Relaxed structures: SnGe5

Films of SnGe5 with (11-20) faces were cut to different thicknesses. Hydrogen caps every broken bond. Indices refer to the conventional cell of the ordered crystal (P3m1). On the cubic axes of the simpler crystal in which Ge and Sn aren't told apart, (11-20) is of the type {110}. The in-plane lattice was held at the bulk's, and all atoms relaxed.

SnGe5 (P3m1), relaxed in PBE (GPAW):
{"group": "P3m1", "cell": {"a": 4.185, "c": 10.267}, "sites": [["Ge", "1a", 0, 0, 0.2367], ["Ge", "1a", 0, 0, 0.9941], ["Ge", "1b", "1/3", "2/3", 0.5954], ["Ge", "1c", "2/3", "1/3", 0.673], ["Ge", "1c", "2/3", "1/3", 0.9169], ["Sn", "1b", "1/3", "2/3", 0.334]]}

The (11-20) surface of SnGe5 (P3m1), 4.2 Å film, hydrogen-capped, relaxed in PBE (GPAW):
24
Lattice="10.267 0 0 0 7.2488 0 0 0 17.8939" pbc="T T F"
H 7.377 0.308 6.448
H 7.346 4.464 6.648
H 3.63 1.794 6.664
H 0.579 3.027 6.657
H 3.848 5.353 6.72
H 0.374 6.726 6.72
Sn 6.853 1.19 7.846
Ge 7.823 3.644 7.895
Ge 4.202 1.138 7.968
Ge 0.022 3.686 7.966
Ge 0.874 6.011 8.023
Ge 3.345 6.064 8.024
Ge 0.022 0.062 9.928
Ge 0.874 2.387 9.871
Ge 3.345 2.439 9.87
Ge 4.202 4.762 9.926
Ge 7.823 0.02 9.998
Sn 6.853 4.814 10.048
H 7.346 0.84 11.245
H 3.848 1.728 11.174
H 0.374 3.102 11.174
H 3.63 5.418 11.23
H 0.579 6.651 11.237
H 7.377 3.932 11.446

The (11-20) surface of SnGe5 (P3m1), 6.3 Å film, hydrogen-capped, relaxed in PBE (GPAW):
30
Lattice="10.267 0 0 0 7.2488 0 0 0 19.9865" pbc="T T F"
H 7.304 0.281 6.422
H 7.426 4.464 6.577
H 3.568 1.833 6.73
H 0.657 2.989 6.726
H 3.854 5.384 6.727
H 0.358 6.7 6.724
Sn 6.828 1.201 7.815
Ge 7.848 3.632 7.838
Ge 4.173 1.166 8.017
Ge 0.051 3.662 8.008
Ge 0.868 6.012 8.039
Ge 3.343 6.069 8.044
Ge 0.014 0.027 9.993
Ge 7.791 0.046 9.993
Ge 0.853 2.403 9.993
Ge 3.356 2.428 9.993
Ge 4.2 4.801 9.993
Sn 6.877 4.817 9.993
Ge 0.868 6.012 11.947
Ge 3.343 6.069 11.943
Ge 4.173 1.166 11.969
Ge 0.051 3.662 11.978
Ge 7.848 3.632 12.148
Sn 6.828 1.201 12.171
H 3.568 1.833 13.256
H 0.657 2.989 13.261
H 3.854 5.384 13.259
H 0.358 6.7 13.263
H 7.426 4.464 13.41
H 7.304 0.281 13.565

The (11-20) surface of SnGe5 (P3m1), 8.4 Å film, hydrogen-capped, relaxed in PBE (GPAW):
36
Lattice="10.267 0 0 0 7.2488 0 0 0 22.079" pbc="T T F"
H 7.256 0.29 6.363
H 7.463 4.465 6.541
H 3.543 1.837 6.76
H 0.68 2.982 6.753
H 3.876 5.379 6.762
H 0.347 6.702 6.755
Sn 6.824 1.203 7.777
Ge 7.854 3.629 7.81
Ge 4.17 1.172 8.039
Ge 0.055 3.655 8.028
Ge 0.875 6.005 8.06
Ge 3.343 6.073 8.067
Ge 7.805 0.033 9.942
Ge 0.029 0.013 10.024
Ge 0.847 2.407 10.031
Ge 3.359 2.423 10.032
Ge 4.185 4.814 10.031
Sn 6.863 4.82 9.958
Ge 4.185 1.189 12.048
Ge 0.847 6.031 12.048
Ge 3.359 6.048 12.047
Sn 6.863 1.196 12.121
Ge 0.029 3.638 12.055
Ge 7.805 3.658 12.137
Ge 0.875 2.381 14.019
Ge 3.343 2.448 14.012
Ge 4.17 4.797 14.04
Ge 0.055 0.03 14.051
Ge 7.854 0.005 14.269
Sn 6.824 4.827 14.302
H 3.876 1.755 15.317
H 0.347 3.078 15.324
H 3.543 5.462 15.319
H 0.68 6.606 15.326
H 7.463 0.841 15.538
H 7.256 3.914 15.716
